Relaxed structures: Fe3Ni

Films of Fe3Ni with (010) faces were cut to different thicknesses. Each has the bulk's composition, and bare surfaces. Indices refer to the conventional cell of the ordered crystal (Cmmm). On the cubic axes of the simpler crystal in which Fe and Ni aren't told apart, (010) is of the type {110}. The in-plane lattice was held at the bulk's, and all atoms relaxed.

Fe3Ni (Cmmm), spin-polarized, relaxed in PBEsol (GPAW) (doubtful):
{"group": "Cmmm", "cell": {"a": 2.883, "b": 3.904, "c": 7.838}, "sites": [["Fe", "2d", 0, 0, 0.5], ["Fe", "4l", 0, 0.5, 0.247], ["Ni", "2a", 0, 0, 0]]}

The (010) surface of Fe3Ni (Cmmm), 3.9 Å film, spin-polarized, relaxed in PBEsol (GPAW):
8
Lattice="7.8392 0 0 0 2.8826 0 0 0 14.9498" pbc="T T F"
Fe 1.953 0 6.51
Fe 5.886 0 6.51
Fe 3.92 1.441 6.511
Ni 0 1.441 6.56
Ni 0 0 8.39
Fe 3.92 0 8.439
Fe 1.953 1.441 8.44
Fe 5.886 1.441 8.44

The (010) surface of Fe3Ni (Cmmm), 5.8 Å film, spin-polarized, relaxed in PBEsol (GPAW):
12
Lattice="7.8392 0 0 0 2.8826 0 0 0 16.8996" pbc="T T F"
Fe 1.944 0 6.471
Fe 5.895 0 6.471
Fe 3.92 1.441 6.48
Ni 0 1.441 6.576
Ni 0 0 8.45
Fe 3.92 0 8.45
Fe 1.953 1.441 8.45
Fe 5.886 1.441 8.45
Ni 0 1.441 10.324
Fe 1.944 0 10.428
Fe 5.895 0 10.428
Fe 3.92 1.441 10.42

The (010) surface of Fe3Ni (Cmmm), 7.8 Å film, spin-polarized, relaxed in PBEsol (GPAW):
16
Lattice="7.8392 0 0 0 2.8826 0 0 0 18.8494" pbc="T T F"
Fe 1.942 0 6.471
Fe 5.897 0 6.471
Fe 3.92 1.441 6.494
Ni 0 1.441 6.574
Fe 3.92 0 8.433
Fe 1.946 1.441 8.432
Fe 5.893 1.441 8.432
Ni 0 0 8.467
Fe 1.946 0 10.418
Fe 5.893 0 10.418
Ni 0 1.441 10.382
Fe 3.92 1.441 10.416
Ni 0 0 12.276
Fe 3.92 0 12.355
Fe 1.942 1.441 12.378
Fe 5.897 1.441 12.378
